Relaxed structures: Al5InN6

Biaxial strain was applied to Al5InN6 in the (0001) plane. Positive strain is tensile. Indices refer to the conventional cell of the ordered crystal (P31m). The atoms and the rest of the lattice relaxed, so that the only stress is the imposed one.

Al5InN6 (P31m), -3% biaxial strain in the (0001) plane, relaxed in PBE:
{"group": "P31m", "cell": {"a": 5.375, "c": 5.23}, "sites": [["Al", "2b", "1/3", "2/3", 0.0022], ["Al", "3c", 0, 0.6572, 0.5044], ["In", "1a", 0, 0, 0.0057], ["N", "1a", 0, 0, 0.4212], ["N", "2b", "1/3", "2/3", 0.369], ["N", "3c", 0, 0.6312, 0.8658]]}

Al5InN6 (P31m), -1.5% biaxial strain in the (0001) plane, relaxed in PBE:
{"group": "P31m", "cell": {"a": 5.459, "c": 5.189}, "sites": [["Al", "2b", "1/3", "2/3", 0.0009], ["Al", "3c", 0, 0.6574, 0.5028], ["In", "1a", 0, 0, 0.0007], ["N", "1a", 0, 0, 0.4221], ["N", "2b", "1/3", "2/3", 0.3713], ["N", "3c", 0, 0.6309, 0.8681]]}

Al5InN6 (P31m), +1.5% biaxial strain in the (0001) plane, relaxed in PBE:
{"group": "P31m", "cell": {"a": 5.625, "c": 5.104}, "sites": [["Al", "2b", "1/3", "2/3", 0.998], ["Al", "3c", 0, 0.6572, 0.4996], ["In", "1a", 0, 0, 0.9914], ["N", "1a", 0, 0, 0.4243], ["N", "2b", "1/3", "2/3", 0.3756], ["N", "3c", 0, 0.6304, 0.8727]]}

Al5InN6 (P31m), +3% biaxial strain in the (0001) plane, relaxed in PBE:
{"group": "P31m", "cell": {"a": 5.708, "c": 5.057}, "sites": [["Al", "2b", "1/3", "2/3", 0.9965], ["Al", "3c", 0, 0.6568, 0.498], ["In", "1a", 0, 0, 0.9867], ["N", "1a", 0, 0, 0.4256], ["N", "2b", "1/3", "2/3", 0.3777], ["N", "3c", 0, 0.6302, 0.8751]]}

Al5InN6 (P31m), +3% biaxial strain in the (0001) plane, other dimensions held, relaxed in PBE:
{"group": "P31m", "cell": {"a": 5.708, "c": 5.148}, "sites": [["Al", "2b", "1/3", "2/3", 0.9976], ["Al", "3c", 0, 0.6571, 0.4998], ["In", "1a", 0, 0, 0.9905], ["N", "1a", 0, 0, 0.424], ["N", "2b", "1/3", "2/3", 0.3759], ["N", "3c", 0, 0.6304, 0.8731]]}
